Relaxed structures: Pb2GeSn

Hydrostatic pressure was applied to Pb2GeSn. The atoms and the lattice relaxed at each pressure.

Pb2GeSn (Pmm2), relaxed in optB88-vdW (VASP):
{"group": "Pmm2", "cell": {"a": 4.643, "b": 4.661, "c": 13.545}, "sites": [["Ge", "1a", 0, 0, 0.7462], ["Ge", "1c", 0.5, 0, 0.3712], ["Pb", "1b", 0, 0.5, 0.6294], ["Pb", "1c", 0.5, 0, 0.8641], ["Pb", "1d", 0.5, 0.5, 0.0046], ["Pb", "1d", 0.5, 0.5, 0.4879], ["Sn", "1a", 0, 0, 0.2607], ["Sn", "1b", 0, 0.5, 0.1358]]}

Pb2GeSn (Pmm2), relaxed in r2SCAN+rVV10+SOC (our DFT code):
{"group": "Pmm2", "cell": {"a": 4.558, "b": 4.58, "c": 13.243}, "sites": [["Ge", "1a", 0, 0, 0.7459], ["Ge", "1c", 0.5, 0, 0.3722], ["Pb", "1b", 0, 0.5, 0.6301], ["Pb", "1c", 0.5, 0, 0.8626], ["Pb", "1d", 0.5, 0.5, 0.0038], ["Pb", "1d", 0.5, 0.5, 0.488], ["Sn", "1a", 0, 0, 0.2617], ["Sn", "1b", 0, 0.5, 0.1358]]}

Pb2GeSn (Pmm2), relaxed in HSEsol (our DFT code):
{"group": "Pmm2", "cell": {"a": 4.501, "b": 4.577, "c": 13.157}, "sites": [["Ge", "1a", 0, 0, 0.7459], ["Ge", "1c", 0.5, 0, 0.3722], ["Pb", "1b", 0, 0.5, 0.6313], ["Pb", "1c", 0.5, 0, 0.8647], ["Pb", "1d", 0.5, 0.5, 0.0029], ["Pb", "1d", 0.5, 0.5, 0.487], ["Sn", "1a", 0, 0, 0.2601], ["Sn", "1b", 0, 0.5, 0.1357]]}

Pb2GeSn (Pmm2), at 1.5 GPa, relaxed in r2SCAN (our DFT code):
{"group": "Pmm2", "cell": {"a": 4.522, "b": 4.557, "c": 13.203}, "sites": [["Ge", "1a", 0, 0, 0.7458], ["Ge", "1c", 0.5, 0, 0.3719], ["Pb", "1b", 0, 0.5, 0.6303], ["Pb", "1c", 0.5, 0, 0.8632], ["Pb", "1d", 0.5, 0.5, 0.0038], ["Pb", "1d", 0.5, 0.5, 0.4876], ["Sn", "1a", 0, 0, 0.2613], ["Sn", "1b", 0, 0.5, 0.136]]}

Pb2GeSn (Pmm2), at 1.5 GPa, relaxed in PBEsol (our DFT code):
{"group": "Pmm2", "cell": {"a": 4.503, "b": 4.529, "c": 13.16}, "sites": [["Ge", "1a", 0, 0, 0.7458], ["Ge", "1c", 0.5, 0, 0.372], ["Pb", "1b", 0, 0.5, 0.6303], ["Pb", "1c", 0.5, 0, 0.8629], ["Pb", "1d", 0.5, 0.5, 0.0039], ["Pb", "1d", 0.5, 0.5, 0.4875], ["Sn", "1a", 0, 0, 0.2617], ["Sn", "1b", 0, 0.5, 0.136]]}

Pb2GeSn (Pmm2), at 1.5 GPa, relaxed in optB88-vdW (VASP):
{"group": "Pmm2", "cell": {"a": 4.578, "b": 4.601, "c": 13.365}, "sites": [["Ge", "1a", 0, 0, 0.7461], ["Ge", "1c", 0.5, 0, 0.3715], ["Pb", "1b", 0, 0.5, 0.6295], ["Pb", "1c", 0.5, 0, 0.8641], ["Pb", "1d", 0.5, 0.5, 0.0041], ["Pb", "1d", 0.5, 0.5, 0.4881], ["Sn", "1a", 0, 0, 0.2609], ["Sn", "1b", 0, 0.5, 0.1357]]}

Pb2GeSn (Pmm2), at 1.5 GPa, relaxed in r2SCAN+rVV10+SOC (our DFT code):
{"group": "Pmm2", "cell": {"a": 4.505, "b": 4.528, "c": 13.088}, "sites": [["Ge", "1a", 0, 0, 0.7458], ["Ge", "1c", 0.5, 0, 0.3725], ["Pb", "1b", 0, 0.5, 0.6301], ["Pb", "1c", 0.5, 0, 0.8625], ["Pb", "1d", 0.5, 0.5, 0.0034], ["Pb", "1d", 0.5, 0.5, 0.4882], ["Sn", "1a", 0, 0, 0.2619], ["Sn", "1b", 0, 0.5, 0.1356]]}

Pb2GeSn (Pmm2), at 1.5 GPa, relaxed in HSE06 (our DFT code):
{"group": "Pmm2", "cell": {"a": 4.491, "b": 4.582, "c": 13.162}, "sites": [["Ge", "1a", 0, 0, 0.7458], ["Ge", "1c", 0.5, 0, 0.3723], ["Pb", "1b", 0, 0.5, 0.6317], ["Pb", "1c", 0.5, 0, 0.8649], ["Pb", "1d", 0.5, 0.5, 0.0027], ["Pb", "1d", 0.5, 0.5, 0.4868], ["Sn", "1a", 0, 0, 0.26], ["Sn", "1b", 0, 0.5, 0.1359]]}

Pb2GeSn (Pmm2), at 1.5 GPa, relaxed in HSEsol (our DFT code):
{"group": "Pmm2", "cell": {"a": 4.446, "b": 4.539, "c": 12.984}, "sites": [["Ge", "1a", 0, 0, 0.7454], ["Ge", "1c", 0.5, 0, 0.3729], ["Pb", "1b", 0, 0.5, 0.6315], ["Pb", "1c", 0.5, 0, 0.8647], ["Pb", "1d", 0.5, 0.5, 0.0022], ["Pb", "1d", 0.5, 0.5, 0.4872], ["Sn", "1a", 0, 0, 0.2602], ["Sn", "1b", 0, 0.5, 0.1359]]}

Pb2GeSn (Pmm2), at 3 GPa, relaxed in r2SCAN (our DFT code):
{"group": "Pmm2", "cell": {"a": 4.471, "b": 4.514, "c": 13.066}, "sites": [["Ge", "1a", 0, 0, 0.7457], ["Ge", "1c", 0.5, 0, 0.3722], ["Pb", "1b", 0, 0.5, 0.6305], ["Pb", "1c", 0.5, 0, 0.8633], ["Pb", "1d", 0.5, 0.5, 0.0033], ["Pb", "1d", 0.5, 0.5, 0.4876], ["Sn", "1a", 0, 0, 0.2614], ["Sn", "1b", 0, 0.5, 0.136]]}

Pb2GeSn (Pmm2), at 3 GPa, relaxed in PBEsol (our DFT code):
{"group": "Pmm2", "cell": {"a": 4.453, "b": 4.484, "c": 13.029}, "sites": [["Ge", "1a", 0, 0, 0.7457], ["Ge", "1c", 0.5, 0, 0.3722], ["Pb", "1b", 0, 0.5, 0.6304], ["Pb", "1c", 0.5, 0, 0.8628], ["Pb", "1d", 0.5, 0.5, 0.0035], ["Pb", "1d", 0.5, 0.5, 0.4876], ["Sn", "1a", 0, 0, 0.2618], ["Sn", "1b", 0, 0.5, 0.136]]}

Pb2GeSn (Pmm2), at 3 GPa, relaxed in optB88-vdW (VASP):
{"group": "Pmm2", "cell": {"a": 4.522, "b": 4.551, "c": 13.219}, "sites": [["Ge", "1a", 0, 0, 0.746], ["Ge", "1c", 0.5, 0, 0.3717], ["Pb", "1b", 0, 0.5, 0.6296], ["Pb", "1c", 0.5, 0, 0.8641], ["Pb", "1d", 0.5, 0.5, 0.0037], ["Pb", "1d", 0.5, 0.5, 0.4882], ["Sn", "1a", 0, 0, 0.261], ["Sn", "1b", 0, 0.5, 0.1357]]}

Pb2GeSn (Pmm2), at 3 GPa, relaxed in r2SCAN+rVV10+SOC (our DFT code):
{"group": "Pmm2", "cell": {"a": 4.459, "b": 4.483, "c": 12.958}, "sites": [["Ge", "1a", 0, 0, 0.7457], ["Ge", "1c", 0.5, 0, 0.3727], ["Pb", "1b", 0, 0.5, 0.6302], ["Pb", "1c", 0.5, 0, 0.8624], ["Pb", "1d", 0.5, 0.5, 0.0031], ["Pb", "1d", 0.5, 0.5, 0.4884], ["Sn", "1a", 0, 0, 0.2621], ["Sn", "1b", 0, 0.5, 0.1355]]}

Pb2GeSn (Pmm2), at 3 GPa, relaxed in HSE06 (our DFT code):
{"group": "Pmm2", "cell": {"a": 4.443, "b": 4.543, "c": 13.004}, "sites": [["Ge", "1a", 0, 0, 0.7454], ["Ge", "1c", 0.5, 0, 0.3728], ["Pb", "1b", 0, 0.5, 0.6316], ["Pb", "1c", 0.5, 0, 0.8647], ["Pb", "1d", 0.5, 0.5, 0.0022], ["Pb", "1d", 0.5, 0.5, 0.487], ["Sn", "1a", 0, 0, 0.2602], ["Sn", "1b", 0, 0.5, 0.1361]]}

Pb2GeSn (Pmm2), at 3 GPa, relaxed in HSEsol (our DFT code):
{"group": "Pmm2", "cell": {"a": 4.405, "b": 4.503, "c": 12.836}, "sites": [["Ge", "1a", 0, 0, 0.7452], ["Ge", "1c", 0.5, 0, 0.3733], ["Pb", "1b", 0, 0.5, 0.6314], ["Pb", "1c", 0.5, 0, 0.8645], ["Pb", "1d", 0.5, 0.5, 0.0018], ["Pb", "1d", 0.5, 0.5, 0.4874], ["Sn", "1a", 0, 0, 0.2604], ["Sn", "1b", 0, 0.5, 0.136]]}

Pb2GeSn (Pmm2), at 4.5 GPa, relaxed in r2SCAN (our DFT code):
{"group": "Pmm2", "cell": {"a": 4.429, "b": 4.477, "c": 12.94}, "sites": [["Ge", "1a", 0, 0, 0.7456], ["Ge", "1c", 0.5, 0, 0.3725], ["Pb", "1b", 0, 0.5, 0.6306], ["Pb", "1c", 0.5, 0, 0.8632], ["Pb", "1d", 0.5, 0.5, 0.0029], ["Pb", "1d", 0.5, 0.5, 0.4877], ["Sn", "1a", 0, 0, 0.2615], ["Sn", "1b", 0, 0.5, 0.136]]}

Pb2GeSn (Pmm2), at 4.5 GPa, relaxed in PBEsol (our DFT code):
{"group": "Pmm2", "cell": {"a": 4.407, "b": 4.448, "c": 12.915}, "sites": [["Ge", "1a", 0, 0, 0.7456], ["Ge", "1c", 0.5, 0, 0.3724], ["Pb", "1b", 0, 0.5, 0.6306], ["Pb", "1c", 0.5, 0, 0.8629], ["Pb", "1d", 0.5, 0.5, 0.0031], ["Pb", "1d", 0.5, 0.5, 0.4876], ["Sn", "1a", 0, 0, 0.2618], ["Sn", "1b", 0, 0.5, 0.136]]}

Pb2GeSn (Pmm2), at 4.5 GPa, relaxed in optB88-vdW (VASP):
{"group": "Pmm2", "cell": {"a": 4.473, "b": 4.507, "c": 13.097}, "sites": [["Ge", "1a", 0, 0, 0.7459], ["Ge", "1c", 0.5, 0, 0.3719], ["Pb", "1b", 0, 0.5, 0.6297], ["Pb", "1c", 0.5, 0, 0.8641], ["Pb", "1d", 0.5, 0.5, 0.0034], ["Pb", "1d", 0.5, 0.5, 0.4883], ["Sn", "1a", 0, 0, 0.2611], ["Sn", "1b", 0, 0.5, 0.1357]]}

Pb2GeSn (Pmm2), at 4.5 GPa, relaxed in r2SCAN+rVV10+SOC (our DFT code):
{"group": "Pmm2", "cell": {"a": 4.42, "b": 4.443, "c": 12.846}, "sites": [["Ge", "1a", 0, 0, 0.7457], ["Ge", "1c", 0.5, 0, 0.3729], ["Pb", "1b", 0, 0.5, 0.6302], ["Pb", "1c", 0.5, 0, 0.8623], ["Pb", "1d", 0.5, 0.5, 0.0028], ["Pb", "1d", 0.5, 0.5, 0.4885], ["Sn", "1a", 0, 0, 0.2622], ["Sn", "1b", 0, 0.5, 0.1354]]}

Pb2GeSn (Pmm2), at 4.5 GPa, relaxed in HSE06 (our DFT code):
{"group": "Pmm2", "cell": {"a": 4.405, "b": 4.507, "c": 12.864}, "sites": [["Ge", "1a", 0, 0, 0.7451], ["Ge", "1c", 0.5, 0, 0.3733], ["Pb", "1b", 0, 0.5, 0.6315], ["Pb", "1c", 0.5, 0, 0.8645], ["Pb", "1d", 0.5, 0.5, 0.0018], ["Pb", "1d", 0.5, 0.5, 0.4872], ["Sn", "1a", 0, 0, 0.2604], ["Sn", "1b", 0, 0.5, 0.1362]]}

Pb2GeSn (Pmm2), at 4.5 GPa, relaxed in HSEsol (our DFT code):
{"group": "Pmm2", "cell": {"a": 4.371, "b": 4.467, "c": 12.713}, "sites": [["Ge", "1a", 0, 0, 0.745], ["Ge", "1c", 0.5, 0, 0.3735], ["Pb", "1b", 0, 0.5, 0.6313], ["Pb", "1c", 0.5, 0, 0.8643], ["Pb", "1d", 0.5, 0.5, 0.0016], ["Pb", "1d", 0.5, 0.5, 0.4876], ["Sn", "1a", 0, 0, 0.2606], ["Sn", "1b", 0, 0.5, 0.136]]}

Pb2GeSn (Pmm2), at 4.5 GPa, relaxed in LDA (CP2K):
{"group": "Pmm2", "cell": {"a": 4.35, "b": 4.36, "c": 12.437}, "sites": [["Ge", "1a", 0, 0, 0.7462], ["Ge", "1c", 0.5, 0, 0.3742], ["Pb", "1b", 0, 0.5, 0.6293], ["Pb", "1c", 0.5, 0, 0.8637], ["Pb", "1d", 0.5, 0.5, 0.0011], ["Pb", "1d", 0.5, 0.5, 0.4913], ["Sn", "1a", 0, 0, 0.2611], ["Sn", "1b", 0, 0.5, 0.1332]]}
